Relaxed structures: Mo2Ag3Co3

A uniaxial stress strained Mo2Ag3Co3 along [010]. Positive strain is tensile. Indices refer to the conventional cell of the ordered crystal (Amm2). The atoms and the rest of the lattice relaxed, so that the only stress is the imposed one.

Mo2Ag3Co3 (Amm2), -3% uniaxial strain along [010], spin-polarized, relaxed in PBEsol (VASP):
{"group": "Amm2", "cell": {"a": 4.328, "b": 5.184, "c": 9.904}, "sites": [["Ag", "2a", 0, 0, 0.1519], ["Ag", "4e", 0.5, 0.246, 0.5733], ["Co", "2b", 0.5, 0, 0.8314], ["Co", "4d", 0, 0.2343, 0.4071], ["Mo", "2a", 0, 0, 0.7245], ["Mo", "2b", 0.5, 0, 0.3315]]}

Mo2Ag3Co3 (Amm2), -1.5% uniaxial strain along [010], spin-polarized, relaxed in PBEsol (VASP):
{"group": "Amm2", "cell": {"a": 4.322, "b": 5.264, "c": 9.805}, "sites": [["Ag", "2a", 0, 0, 0.152], ["Ag", "4e", 0.5, 0.2456, 0.5744], ["Co", "2b", 0.5, 0, 0.8322], ["Co", "4d", 0, 0.2323, 0.406], ["Mo", "2a", 0, 0, 0.7228], ["Mo", "2b", 0.5, 0, 0.3322]]}

Mo2Ag3Co3 (Amm2), +1.5% uniaxial strain along [010], spin-polarized, relaxed in PBEsol (VASP):
{"group": "Amm2", "cell": {"a": 4.303, "b": 5.425, "c": 9.632}, "sites": [["Ag", "2a", 0, 0, 0.1496], ["Ag", "4e", 0.5, 0.244, 0.5768], ["Co", "2b", 0.5, 0, 0.8349], ["Co", "4d", 0, 0.2266, 0.4039], ["Mo", "2a", 0, 0, 0.7209], ["Mo", "2b", 0.5, 0, 0.3331]]}

Mo2Ag3Co3 (Amm2), +3% uniaxial strain along [010], spin-polarized, relaxed in PBEsol (VASP):
{"group": "Amm2", "cell": {"a": 4.293, "b": 5.505, "c": 9.542}, "sites": [["Ag", "2a", 0, 0, 0.1464], ["Ag", "4e", 0.5, 0.2425, 0.5784], ["Co", "2b", 0.5, 0, 0.837], ["Co", "4d", 0, 0.2227, 0.4027], ["Mo", "2a", 0, 0, 0.721], ["Mo", "2b", 0.5, 0, 0.3334]]}

Mo2Ag3Co3 (Amm2), +3% uniaxial strain along [010], other dimensions held, spin-polarized, relaxed in PBEsol (VASP):
{"group": "Amm2", "cell": {"a": 4.313, "b": 5.505, "c": 9.715}, "sites": [["Ag", "2a", 0, 0, 0.1475], ["Ag", "4e", 0.5, 0.2425, 0.5773], ["Co", "2b", 0.5, 0, 0.837], ["Co", "4d", 0, 0.2237, 0.402], ["Mo", "2a", 0, 0, 0.7238], ["Mo", "2b", 0.5, 0, 0.333]]}
